Relaxed structures: Sr2ZnNAs

Films of Sr2ZnNAs with (100) faces were cut to different thicknesses. Each has the bulk's composition, and bare surfaces. Indices refer to the conventional cell of the ordered crystal (P21/m). The in-plane lattice was held at the bulk's, and all atoms relaxed.

The (100) surface of Sr2ZnNAs (P21/m), 6.5 Å film, relaxed in HSE06 (VASP):
10
Lattice="4.0274 0 0 0 8.5891 0 0 0 17.274" pbc="T T F"
N 1.007 1.082 6.565
Sr 3.021 2.785 6.635
Sr 3.021 7.968 6.634
As 1.007 5.377 7.371
Zn 1.007 1.081 8.488
Zn 3.021 5.377 8.786
As 3.021 1.081 9.903
Sr 1.007 3.673 10.639
Sr 1.007 7.079 10.64
N 3.021 5.376 10.709

The (100) surface of Sr2ZnNAs (P21/m), 6.5 Å film, relaxed in PBEsol (Quantum ESPRESSO):
10
Lattice="3.9935 0 0 0 8.4759 0 0 0 17.274" pbc="T T F"
N 0.998 1.067 6.579
Sr 2.995 2.76 6.672
Sr 2.995 7.85 6.669
As 0.998 5.306 7.388
Zn 0.998 1.065 8.481
Zn 2.995 5.308 8.793
As 2.995 1.067 9.886
Sr 0.998 3.613 10.602
Sr 0.998 6.998 10.605
N 2.995 5.306 10.695

The (100) surface of Sr2ZnNAs (P21/m), 6.5 Å film, relaxed in r2SCAN (VASP):
10
Lattice="4.0272 0 0 0 8.6075 0 0 0 17.274" pbc="T T F"
N 1.007 1.084 6.586
Sr 3.02 2.796 6.658
Sr 3.02 7.979 6.659
As 1.007 5.388 7.382
Zn 1.007 1.084 8.498
Zn 3.02 5.387 8.776
As 3.02 1.084 9.892
Sr 1.007 3.675 10.616
Sr 1.007 7.1 10.615
N 3.02 5.387 10.688

The (100) surface of Sr2ZnNAs (P21/m), 13.0 Å film, relaxed in HSE06 (VASP):
20
Lattice="4.0274 0 0 0 8.5891 0 0 0 23.7829" pbc="T T F"
N 1.007 1.091 6.494
Sr 3.021 2.813 6.562
Sr 3.021 7.966 6.596
As 1.007 5.372 7.371
Zn 1.007 1.133 8.407
Zn 3.021 5.348 8.807
As 3.021 1.138 9.805
Sr 1.007 7.171 10.583
Sr 1.007 3.642 10.665
N 3.021 5.357 10.736
N 1.007 7.559 13.047
Sr 3.021 0.684 13.118
Sr 3.021 5.744 13.2
As 1.007 3.188 13.978
Zn 1.007 7.567 14.976
Zn 3.021 3.194 15.375
As 3.021 7.543 16.411
Sr 1.007 1.514 17.221
Sr 1.007 4.949 17.187
N 3.021 3.236 17.288

The (100) surface of Sr2ZnNAs (P21/m), 13.0 Å film, relaxed in PBEsol (Quantum ESPRESSO):
20
Lattice="3.9935 0 0 0 8.4759 0 0 0 23.7829" pbc="T T F"
N 0.998 1.072 6.556
Sr 2.995 2.783 6.642
Sr 2.995 7.847 6.675
As 0.998 5.299 7.427
Zn 0.998 1.115 8.451
Zn 2.995 5.277 8.852
As 2.995 1.124 9.84
Sr 0.998 7.085 10.584
Sr 0.998 3.584 10.666
N 2.995 5.285 10.762
N 0.998 7.46 13.021
Sr 2.995 0.685 13.117
Sr 2.995 5.661 13.198
As 0.998 3.145 13.943
Zn 0.998 7.468 14.931
Zn 2.995 3.155 15.332
As 2.995 7.447 16.356
Sr 0.998 1.487 17.141
Sr 0.998 4.898 17.108
N 2.995 3.197 17.227

The (100) surface of Sr2ZnNAs (P21/m), 13.0 Å film, relaxed in r2SCAN (VASP):
20
Lattice="4.0272 0 0 0 8.6075 0 0 0 23.7829" pbc="T T F"
N 1.007 1.09 6.532
Sr 3.02 2.821 6.607
Sr 3.02 7.976 6.63
As 1.007 5.385 7.398
Zn 1.007 1.127 8.436
Zn 3.02 5.367 8.815
As 3.02 1.138 9.818
Sr 1.007 7.19 10.575
Sr 1.007 3.646 10.653
N 3.02 5.372 10.736
N 1.007 7.571 13.047
Sr 3.02 0.689 13.13
Sr 3.02 5.754 13.208
As 1.007 3.198 13.965
Zn 1.007 7.576 14.968
Zn 3.02 3.209 15.347
As 3.02 7.559 16.384
Sr 1.007 1.514 17.176
Sr 1.007 4.967 17.153
N 3.02 3.246 17.251

The (100) surface of Sr2ZnNAs (P21/m), 19.5 Å film, relaxed in HSE06 (VASP):
30
Lattice="4.0274 0 0 0 8.5891 0 0 0 30.2918" pbc="T T F"
N 1.007 1.093 6.458
Sr 3.021 2.815 6.524
Sr 3.021 7.969 6.556
As 1.007 5.376 7.334
Zn 1.007 1.136 8.371
Zn 3.021 5.35 8.77
As 3.021 1.145 9.766
Sr 1.007 7.175 10.539
Sr 1.007 3.646 10.634
N 3.021 5.359 10.699
N 1.007 7.57 12.994
Sr 3.021 0.708 13.061
Sr 3.021 5.745 13.16
As 1.007 3.192 13.961
Zn 1.007 7.606 14.912
Zn 3.021 3.178 15.38
As 3.021 7.593 16.331
Sr 1.007 5.039 17.132
Sr 1.007 1.487 17.231
N 3.021 3.215 17.298
N 1.007 5.425 19.592
Sr 3.021 7.138 19.658
Sr 3.021 3.61 19.752
As 1.007 1.051 20.525
Zn 1.007 5.434 21.522
Zn 3.021 1.059 21.921
As 3.021 5.408 22.957
Sr 1.007 2.816 23.736
N 3.021 1.102 23.834
Sr 1.007 7.969 23.768

The (100) surface of Sr2ZnNAs (P21/m), 19.5 Å film, relaxed in PBEsol (Quantum ESPRESSO):
30
Lattice="3.9935 0 0 0 8.4759 0 0 0 30.2918" pbc="T T F"
N 0.998 1.075 6.556
Sr 2.995 2.785 6.64
Sr 2.995 7.85 6.676
As 0.998 5.3 7.428
Zn 0.998 1.121 8.45
Zn 2.995 5.275 8.852
As 2.995 1.129 9.838
Sr 0.998 7.086 10.581
Sr 0.998 3.586 10.675
N 2.995 5.286 10.764
N 0.998 7.469 13.011
Sr 2.995 0.706 13.102
Sr 2.995 5.661 13.201
As 0.998 3.146 13.969
Zn 0.998 7.508 14.914
Zn 2.995 3.134 15.378
As 2.995 7.497 16.323
Sr 0.998 4.982 17.091
Sr 0.998 1.46 17.189
N 2.995 3.174 17.28
N 0.998 5.356 19.528
Sr 2.995 7.056 19.617
Sr 2.995 3.556 19.711
As 0.998 1.037 20.454
Zn 0.998 5.368 21.44
Zn 2.995 1.046 21.841
As 2.995 5.342 22.864
Sr 0.998 2.792 23.615
N 2.995 1.092 23.736
Sr 0.998 7.857 23.652

The (100) surface of Sr2ZnNAs (P21/m), 19.5 Å film, relaxed in r2SCAN (VASP):
30
Lattice="4.0272 0 0 0 8.6075 0 0 0 30.2918" pbc="T T F"
N 1.007 1.092 6.511
Sr 3.02 2.824 6.589
Sr 3.02 7.978 6.612
As 1.007 5.387 7.386
Zn 1.007 1.131 8.415
Zn 3.02 5.365 8.802
As 3.02 1.143 9.795
Sr 1.007 3.648 10.644
Sr 1.007 7.191 10.55
N 3.02 5.372 10.723
N 1.007 7.583 13.011
Sr 3.02 0.712 13.091
Sr 3.02 5.755 13.189
As 1.007 3.2 13.967
Zn 1.007 7.618 14.922
Zn 3.02 3.19 15.37
As 3.02 7.608 16.325
Sr 1.007 5.052 17.102
Sr 1.007 1.488 17.2
N 3.02 3.225 17.281
N 1.007 5.436 19.569
Sr 3.02 7.159 19.647
Sr 3.02 3.617 19.741
As 1.007 1.057 20.496
Zn 1.007 5.442 21.49
Zn 3.02 1.069 21.876
As 3.02 5.421 22.906
Sr 1.007 2.83 23.68
Sr 1.007 7.984 23.703
N 3.02 1.108 23.78
